Relaxed structures: LiTiS2

Biaxial strain was applied to LiTiS2 in the (11-20) plane. Positive strain is tensile. The atoms and the rest of the lattice relaxed, so that the only stress is the imposed one.

LiTiS2 (P-3m1), relaxed in PBE (SIESTA):
{"group": "P-3m1", "cell": {"a": 3.444, "c": 6.243}, "sites": [["Li", "1b", 0, 0, 0.5], ["S", "2d", "1/3", "2/3", 0.2366], ["Ti", "1a", 0, 0, 0]]}

LiTiS2 (P-3m1), -0.8% biaxial strain in the (11-20) plane, relaxed in PBEsol (our DFT code):
{"group": "C2/m", "cell": {"a": 5.813, "b": 3.395, "c": 6.106, "beta": 90.0}, "sites": [["Li", "2c", 0, 0, 0.5], ["S", "4i", 0.1657, 0.5, 0.7602], ["Ti", "2a", 0, 0, 0]]}

LiTiS2 (P-3m1), -0.8% biaxial strain in the (11-20) plane, relaxed in LDA (VASP):
{"group": "C2/m", "cell": {"a": 5.763, "b": 3.367, "c": 6.035, "beta": 90.0}, "sites": [["Li", "2c", 0, 0, 0.5], ["S", "4i", 0.1656, 0.5, 0.7582], ["Ti", "2a", 0, 0, 0]]}

LiTiS2 (P-3m1), -0.8% biaxial strain in the (11-20) plane, relaxed in r2SCAN (our DFT code):
{"group": "C2/m", "cell": {"a": 5.912, "b": 3.453, "c": 6.142, "beta": 90.0}, "sites": [["Li", "2c", 0, 0, 0.5], ["S", "4i", 0.1658, 0.5, 0.7624], ["Ti", "2a", 0, 0, 0]]}

LiTiS2 (P-3m1), -0.8% biaxial strain in the (11-20) plane, relaxed in PBE (SIESTA):
{"group": "C2/m", "cell": {"a": 5.917, "b": 3.457, "c": 6.192, "beta": 90.0}, "sites": [["Li", "2c", 0, 0, 0.5], ["S", "4i", 0.1657, 0.5, 0.7618], ["Ti", "2a", 0, 0, 0]]}

LiTiS2 (P-3m1), +0.8% biaxial strain in the (11-20) plane, relaxed in PBEsol (our DFT code):
{"group": "C2/m", "cell": {"a": 5.906, "b": 3.372, "c": 6.205, "beta": 90.0}, "sites": [["Li", "2c", 0, 0, 0.5], ["S", "4i", 0.1676, 0.5, 0.7634], ["Ti", "2a", 0, 0, 0]]}

LiTiS2 (P-3m1), +0.8% biaxial strain in the (11-20) plane, relaxed in LDA (VASP):
{"group": "C2/m", "cell": {"a": 5.856, "b": 3.342, "c": 6.133, "beta": 90.0}, "sites": [["Li", "2c", 0, 0, 0.5], ["S", "4i", 0.1676, 0.5, 0.7614], ["Ti", "2a", 0, 0, 0]]}

LiTiS2 (P-3m1), +0.8% biaxial strain in the (11-20) plane, relaxed in r2SCAN (our DFT code):
{"group": "C2/m", "cell": {"a": 6.007, "b": 3.43, "c": 6.241, "beta": 90.0}, "sites": [["Li", "2c", 0, 0, 0.5], ["S", "4i", 0.1674, 0.5, 0.7656], ["Ti", "2a", 0, 0, 0]]}

LiTiS2 (P-3m1), +0.8% biaxial strain in the (11-20) plane, relaxed in PBE (SIESTA):
{"group": "C2/m", "cell": {"a": 6.013, "b": 3.431, "c": 6.292, "beta": 90.0}, "sites": [["Li", "2c", 0, 0, 0.5], ["S", "4i", 0.1675, 0.5, 0.765], ["Ti", "2a", 0, 0, 0]]}

LiTiS2 (P-3m1), +1.6% biaxial strain in the (11-20) plane, relaxed in PBEsol (our DFT code):
{"group": "C2/m", "cell": {"a": 5.953, "b": 3.361, "c": 6.254, "beta": 90.0}, "sites": [["Li", "2c", 0, 0, 0.5], ["S", "4i", 0.1683, 0.5, 0.7651], ["Ti", "2a", 0, 0, 0]]}

LiTiS2 (P-3m1), +1.6% biaxial strain in the (11-20) plane, relaxed in LDA (VASP):
{"group": "C2/m", "cell": {"a": 5.902, "b": 3.331, "c": 6.182, "beta": 90.0}, "sites": [["Li", "2c", 0, 0, 0.5], ["S", "4i", 0.1685, 0.5, 0.7631], ["Ti", "2a", 0, 0, 0]]}

LiTiS2 (P-3m1), +1.6% biaxial strain in the (11-20) plane, relaxed in r2SCAN (our DFT code):
{"group": "C2/m", "cell": {"a": 6.055, "b": 3.419, "c": 6.291, "beta": 90.0}, "sites": [["Li", "2c", 0, 0, 0.5], ["S", "4i", 0.1681, 0.5, 0.7672], ["Ti", "2a", 0, 0, 0]]}

LiTiS2 (P-3m1), +1.6% biaxial strain in the (11-20) plane, relaxed in PBE (SIESTA):
{"group": "C2/m", "cell": {"a": 6.06, "b": 3.421, "c": 6.342, "beta": 90.0}, "sites": [["Li", "2c", 0, 0, 0.5], ["S", "4i", 0.1683, 0.5, 0.7666], ["Ti", "2a", 0, 0, 0]]}

LiTiS2 (P-3m1), +1.6% biaxial strain in the (11-20) plane, other dimensions held, relaxed in PBEsol (our DFT code):
{"group": "C2/m", "cell": {"a": 5.953, "b": 3.383, "c": 6.254, "beta": 90.0}, "sites": [["Li", "2c", 0, 0, 0.5], ["S", "4i", 0.1678, 0.5, 0.7655], ["Ti", "2a", 0, 0, 0]]}

LiTiS2 (P-3m1), +1.6% biaxial strain in the (11-20) plane, other dimensions held, relaxed in LDA (VASP):
{"group": "C2/m", "cell": {"a": 5.902, "b": 3.354, "c": 6.182, "beta": 90.0}, "sites": [["Li", "2c", 0, 0, 0.5], ["S", "4i", 0.1679, 0.5, 0.7636], ["Ti", "2a", 0, 0, 0]]}

LiTiS2 (P-3m1), +1.6% biaxial strain in the (11-20) plane, other dimensions held, relaxed in r2SCAN (our DFT code):
{"group": "C2/m", "cell": {"a": 6.055, "b": 3.441, "c": 6.291, "beta": 90.0}, "sites": [["Li", "2c", 0, 0, 0.5], ["S", "4i", 0.1677, 0.5, 0.7676], ["Ti", "2a", 0, 0, 0]]}

LiTiS2 (P-3m1), +1.6% biaxial strain in the (11-20) plane, other dimensions held, relaxed in PBE (SIESTA):
{"group": "C2/m", "cell": {"a": 6.06, "b": 3.444, "c": 6.342, "beta": 90.0}, "sites": [["Li", "2c", 0, 0, 0.5], ["S", "4i", 0.1678, 0.5, 0.7671], ["Ti", "2a", 0, 0, 0]]}
